Relaxed structures: Cu3Al

The amount of Ga in Cu3Al was varied, by putting it in place of one Al atom (site 1 of 2) in cells of 32 and 16 atoms. In each cell the atoms and the lattice relaxed.

Cu3Al (P3m1), relaxed in r2SCAN+SOC:
{"group": "P3m1", "cell": {"a": 2.646, "c": 16.288}, "sites": [["Al", "1a", 0, 0, 0.9991], ["Al", "1c", "2/3", "1/3", 0.3762], ["Cu", "1a", 0, 0, 0.2506], ["Cu", "1a", 0, 0, 0.5017], ["Cu", "1a", 0, 0, 0.7485], ["Cu", "1b", "1/3", "2/3", 0.1258], ["Cu", "1b", "1/3", "2/3", 0.6257], ["Cu", "1c", "2/3", "1/3", 0.8723]]}

Cu3Al (P3m1), relaxed in HSE06:
{"group": "P3m1", "cell": {"a": 2.674, "c": 16.564}, "sites": [["Al", "1a", 0, 0, 0.9998], ["Al", "1c", "2/3", "1/3", 0.3756], ["Cu", "1a", 0, 0, 0.2509], ["Cu", "1a", 0, 0, 0.5005], ["Cu", "1a", 0, 0, 0.7492], ["Cu", "1b", "1/3", "2/3", 0.1259], ["Cu", "1b", "1/3", "2/3", 0.6249], ["Cu", "1c", "2/3", "1/3", 0.8733]]}

Cu3Al (P3m1), relaxed in HSE12s:
{"group": "P3m1", "cell": {"a": 2.68, "c": 16.677}, "sites": [["Al", "1a", 0, 0, 0.9998], ["Al", "1c", "2/3", "1/3", 0.3755], ["Cu", "1a", 0, 0, 0.2507], ["Cu", "1a", 0, 0, 0.5006], ["Cu", "1a", 0, 0, 0.7493], ["Cu", "1b", "1/3", "2/3", 0.126], ["Cu", "1b", "1/3", "2/3", 0.6249], ["Cu", "1c", "2/3", "1/3", 0.8733]]}

Ga substituting for Al (site 1 of 2) in Cu3Al (P3m1), 12.5% Ga, relaxed in r2SCAN (doubtful: differences from other cells or methods may come from unequal k-meshes, smearings or other settings):
{"group": "P3m1", "cell": {"a": 5.273, "c": 16.395}, "sites": [["Al", "1b", "1/3", "2/3", 0.3761], ["Al", "3d", 0, 0.5, 0.9992], ["Al", "3d", 0.3333, 0.1666, 0.3763], ["Cu", "1a", 0, 0, 0.2507], ["Cu", "1a", 0, 0, 0.5017], ["Cu", "1a", 0, 0, 0.7484], ["Cu", "1b", "1/3", "2/3", 0.8727], ["Cu", "1c", "2/3", "1/3", 0.1254], ["Cu", "1c", "2/3", "1/3", 0.6256], ["Cu", "3d", 0, 0.5, 0.5017], ["Cu", "3d", 0.0007, 0.5004, 0.7485], ["Cu", "3d", 0.1667, 0.3334, 0.6255], ["Cu", "3d", 0.1676, 0.3352, 0.1266], ["Cu", "3d", 0.3349, 0.1674, 0.8715], ["Cu", "3d", 0.5004, 0.0007, 0.2508], ["Ga", "1a", 0, 0, 0.9994]]}

Ga substituting for Al (site 1 of 2) in Cu3Al (P3m1), 12.5% Ga, relaxed in PBEsol (doubtful: differences from other cells or methods may come from unequal k-meshes, smearings or other settings):
{"group": "P3m1", "cell": {"a": 5.262, "c": 16.331}, "sites": [["Al", "1b", "1/3", "2/3", 0.3761], ["Al", "3d", 0, 0.5, 0.999], ["Al", "3d", 0.3333, 0.1666, 0.3764], ["Cu", "1a", 0, 0, 0.2506], ["Cu", "1a", 0, 0, 0.5021], ["Cu", "1a", 0, 0, 0.7484], ["Cu", "1b", "1/3", "2/3", 0.8724], ["Cu", "1c", "2/3", "1/3", 0.1254], ["Cu", "1c", "2/3", "1/3", 0.6258], ["Cu", "3d", 0, 0.5, 0.502], ["Cu", "3d", 0.0007, 0.5003, 0.7485], ["Cu", "3d", 0.1667, 0.3334, 0.6257], ["Cu", "3d", 0.1675, 0.335, 0.1265], ["Cu", "3d", 0.3347, 0.1673, 0.8713], ["Cu", "3d", 0.5003, 0.0007, 0.2506], ["Ga", "1a", 0, 0, 0.9993]]}

Ga substituting for Al (site 1 of 2) in Cu3Al (P3m1), 12.5% Ga, relaxed in r2SCAN+SOC (doubtful: differences from other cells or methods may come from unequal k-meshes, smearings or other settings):
{"group": "P3m1", "cell": {"a": 5.273, "c": 16.395}, "sites": [["Al", "1b", "1/3", "2/3", 0.376], ["Al", "3d", 0, 0.5, 0.9992], ["Al", "3d", 0.3333, 0.1666, 0.3762], ["Cu", "1a", 0, 0, 0.2507], ["Cu", "1a", 0, 0, 0.5017], ["Cu", "1a", 0, 0, 0.7485], ["Cu", "1b", "1/3", "2/3", 0.8727], ["Cu", "1c", "2/3", "1/3", 0.1254], ["Cu", "1c", "2/3", "1/3", 0.6256], ["Cu", "3d", 0, 0.5, 0.5017], ["Cu", "3d", 0.0007, 0.5004, 0.7485], ["Cu", "3d", 0.1667, 0.3334, 0.6255], ["Cu", "3d", 0.1676, 0.3352, 0.1266], ["Cu", "3d", 0.3349, 0.1674, 0.8715], ["Cu", "3d", 0.5004, 0.0007, 0.2507], ["Ga", "1a", 0, 0, 0.9994]]}

Ga substituting for Al (site 1 of 2) in Cu3Al (P3m1), 12.5% Ga, relaxed in HSE06 (doubtful: differences from other cells or methods may come from unequal k-meshes, smearings or other settings):
{"group": "P3m1", "cell": {"a": 5.335, "c": 16.653}, "sites": [["Al", "1b", "1/3", "2/3", 0.3756], ["Al", "3d", 0.3333, 0.1666, 0.3759], ["Al", "3d", 0.5, 0, 0.9995], ["Cu", "1a", 0, 0, 0.2511], ["Cu", "1a", 0, 0, 0.5008], ["Cu", "1a", 0, 0, 0.7488], ["Cu", "1b", "1/3", "2/3", 0.8736], ["Cu", "1c", "2/3", "1/3", 0.1254], ["Cu", "1c", "2/3", "1/3", 0.625], ["Cu", "3d", 0, 0.5, 0.5006], ["Cu", "3d", 0.0008, 0.5004, 0.749], ["Cu", "3d", 0.1667, 0.3335, 0.6249], ["Cu", "3d", 0.1675, 0.3351, 0.1266], ["Cu", "3d", 0.3348, 0.1674, 0.8724], ["Cu", "3d", 0.5004, 0.0008, 0.251], ["Ga", "1a", 0, 0, 0.9998]]}

Ga substituting for Al (site 1 of 2) in Cu3Al (P3m1), 12.5% Ga, relaxed in HSE12s (doubtful: differences from other cells or methods may come from unequal k-meshes, smearings or other settings):
{"group": "P3m1", "cell": {"a": 5.35, "c": 16.756}, "sites": [["Al", "1b", "1/3", "2/3", 0.3756], ["Al", "3d", 0.3333, 0.1666, 0.3758], ["Al", "3d", 0.5, 0.0001, 0.9996], ["Cu", "1a", 0, 0, 0.251], ["Cu", "1a", 0, 0, 0.5008], ["Cu", "1a", 0, 0, 0.7489], ["Cu", "1b", "1/3", "2/3", 0.8735], ["Cu", "1c", "2/3", "1/3", 0.1256], ["Cu", "1c", "2/3", "1/3", 0.6249], ["Cu", "3d", 0, 0.5, 0.5006], ["Cu", "3d", 0.0007, 0.5004, 0.7491], ["Cu", "3d", 0.1668, 0.3336, 0.6248], ["Cu", "3d", 0.1675, 0.335, 0.1267], ["Cu", "3d", 0.3348, 0.1674, 0.8724], ["Cu", "3d", 0.5004, 0.0008, 0.2508], ["Ga", "1a", 0, 0, 0.9998]]}

Ga substituting for Al (site 1 of 2) in Cu3Al (P3m1), 25% Ga, relaxed in r2SCAN (doubtful: differences from other cells or methods may come from unequal k-meshes, smearings or other settings):
16
Lattice="2.6403 0 0 -1.3201 2.2866 0 0 0 32.7797" pbc="T T T"
Cu 0 1.524 2.095
Cu 0 0 4.126
Al 1.32 0.762 6.181
Cu 0 0 8.236
Cu 0 1.524 10.265
Cu 0 0 12.279
Cu 1.32 0.762 14.302
Al 0 0 16.377
Cu 0 1.524 18.446
Cu 0 0 20.488
Al 1.32 0.762 22.543
Cu 0 0 24.599
Cu 0 1.524 26.628
Cu 0 0 28.642
Cu 1.32 0.762 30.653
Ga 0 0 32.766

Ga substituting for Al (site 1 of 2) in Cu3Al (P3m1), 25% Ga, relaxed in PBEsol (doubtful: differences from other cells or methods may come from unequal k-meshes, smearings or other settings):
16
Lattice="2.6337 0 0 -1.3168 2.2808 0 0 0 32.655" pbc="T T T"
Cu 0 1.521 2.082
Cu 0 0 4.105
Al 1.317 0.76 6.156
Cu 0 0 8.207
Cu 0 1.521 10.226
Cu 0 0 12.229
Cu 1.317 0.76 14.241
Al 0 0 16.313
Cu 0 1.521 18.378
Cu 0 0 20.41
Al 1.317 0.76 22.462
Cu 0 0 24.513
Cu 0 1.521 26.533
Cu 0 0 28.535
Cu 1.317 0.76 30.537
Ga 0 0 32.64

Ga substituting for Al (site 1 of 2) in Cu3Al (P3m1), 25% Ga, relaxed in r2SCAN+SOC (doubtful: differences from other cells or methods may come from unequal k-meshes, smearings or other settings):
16
Lattice="2.6404 0 0 -1.3202 2.2866 0 0 0 32.7771" pbc="T T T"
Cu 0 1.524 2.094
Cu 0 0 4.126
Al 1.32 0.762 6.18
Cu 0 0 8.235
Cu 0 1.524 10.264
Cu 0 0 12.278
Cu 1.32 0.762 14.3
Al 0 0 16.376
Cu 0 1.524 18.445
Cu 0 0 20.487
Al 1.32 0.762 22.542
Cu 0 0 24.597
Cu 0 1.524 26.626
Cu 0 0 28.64
Cu 1.32 0.762 30.651
Ga 0 0 32.764

Ga substituting for Al (site 1 of 2) in Cu3Al (P3m1), 25% Ga, relaxed in HSE06 (doubtful: differences from other cells or methods may come from unequal k-meshes, smearings or other settings):
16
Lattice="2.6867 0 0 -1.3434 2.3268 0 0 0 32.9296" pbc="T T T"
Ga 0 0 -0.001
Cu 0 1.551 2.111
Cu 0 0 4.157
Al 1.343 0.776 6.206
Cu 0 0 8.254
Cu 0 1.551 10.293
Cu 0 0 12.332
Cu 1.343 0.776 14.379
Al 0 0 16.461
Cu 0 1.551 18.538
Cu 0 0 20.594
Al 1.343 0.776 22.644
Cu 0 0 24.693
Cu 0 1.551 26.732
Cu 0 0 28.771
Cu 1.343 0.776 30.809

Ga substituting for Al (site 1 of 2) in Cu3Al (P3m1), 25% Ga, relaxed in HSE12s (doubtful: differences from other cells or methods may come from unequal k-meshes, smearings or other settings):
16
Lattice="2.695 0 0 -1.3475 2.3339 0 0 0 33.1284" pbc="T T T"
Ga 0 0 0.002
Cu 0 1.556 2.129
Cu 0 0 4.18
Al 1.347 0.778 6.241
Cu 0 0 8.301
Cu 0 1.556 10.351
Cu 0 0 12.407
Cu 1.347 0.778 14.466
Al 0 0 16.563
Cu 0 1.556 18.655
Cu 0 0 20.717
Al 1.347 0.778 22.779
Cu 0 0 24.84
Cu 0 1.556 26.889
Cu 0 0 28.947
Cu 1.347 0.778 30.997
